Relaxed structures: C

In a sheet of pure C, every C atom was replaced by Si or Ge. Each began in the structure of C, and the atoms and the in-plane lattice relaxed within its symmetry.

A sheet of Si, unstable to distortion according to a learned potential, relaxed in PBE (VASP):
2
Lattice="3.9013 0 0 -1.9507 3.3786 0 0 0 13" pbc="T T F"
Si 0 0 6.5
Si 1.951 1.126 6.5

A sheet of Si, unstable to distortion according to a learned potential, relaxed in r2SCAN (GPAW):
2
Lattice="3.8868 0 0 -1.9434 3.3661 0 0 0 13" pbc="T T F"
Si 0 0 6.5
Si 1.943 1.122 6.5

A sheet of Ge, unstable to distortion according to a learned potential, relaxed in PBE (VASP):
2
Lattice="4.1163 0 0 -2.0581 3.5648 0 0 0 13" pbc="T T F"
Ge 0 0 6.5
Ge 2.058 1.188 6.5

A sheet of Ge, unstable to distortion according to a learned potential, relaxed in r2SCAN (GPAW):
2
Lattice="4.0376 0 0 -2.0188 3.4966 0 0 0 13" pbc="T T F"
Ge 0 0 6.5
Ge 2.019 1.166 6.5
